Computed properties of TaNb5Co4Ni2 (Imm2)

TaNb5Co4Ni2 was modelled from TiNb5Co6 (Immm) by replacing 33.3% of the Co by Ni in an ordered pattern, then replacing Ti by Ta.

Method
Structure relaxed by PBEsol in the program VASP. Also run on that structure: TM (VASP) and r2SCAN (Quantum ESPRESSO). Relaxed separately: the machine-learned potential PET-OMat-S.

Computing times, on virtual CPUs of a shared Intel Xeon server
Method | k-points | One run
PBEsol (VASP) | 7×7×7 | not given
TM (VASP) | 7×7×7 | not given
r2SCAN (Quantum ESPRESSO) | 7×7×7 | 36 min on 16 CPUs
PET-OMat-S | n/a | under 1 s on 1 CPU
One run is the wall time to compute the 12-atom cell from scratch, at fixed geometry with those k-points, plus any analysis of its bands, orbitals and charges, which differs between methods.

A machine-learned potential finds that this structure, once disturbed, distorts and gains at least 11 meV per atom. TM is Tao and Mo's meta-GGA, which comes from an expansion of the density matrix. The density of states is a broadened average over interpolated bands, and can be 20% or more from the value at the Fermi level itself. The spins were started parallel, and another order may lie lower.

Structure
The crystal is orthorhombic (Imm2). Its primitive cell in POSCAR format:
TaNb5Co4Ni2
1.0
-4.2128 0 0
0 6.5336 0
2.1064 -3.2668 -6.0223
Ta Co Ni Nb
1 4 2 5
Direct
0 0.0048 0
0.5 0.8012 0
0.5 0.2065 0
0.8309 0.0416 0.6618
0.1691 0.3797 0.3382
0.168 0.9518 0.3361
0.832 0.6157 0.6639
0 0.4995 0
0.6395 0.6402 0.2789
0.3605 0.3613 0.7211
0.3096 0.8084 0.6192
0.6904 0.1893 0.3808

Properties
Property | Method and value
Formation energy (eV/atom) | PBEsol gives −0.149, PET-OMat-S gives −0.117
Spin moment per atom (μB) | PBEsol gives 0.03, TM gives 0.26, r2SCAN gives 0.35
Volume per atom (Å³) | PBEsol gives 13.81, PET-OMat-S gives 14.44
Density of states within 0.4 eV of E_F (states/eV per atom) | PBEsol gives 1.03, TM gives 0.88, r2SCAN gives 0.75

It has no band gap in PBEsol, and the states at the Fermi level are mainly Co d and Nb d.

Stability
At 0 K, PET-OMat-S finds it unstable, with imaginary vibration at the zone centre (down to 56i cm⁻¹).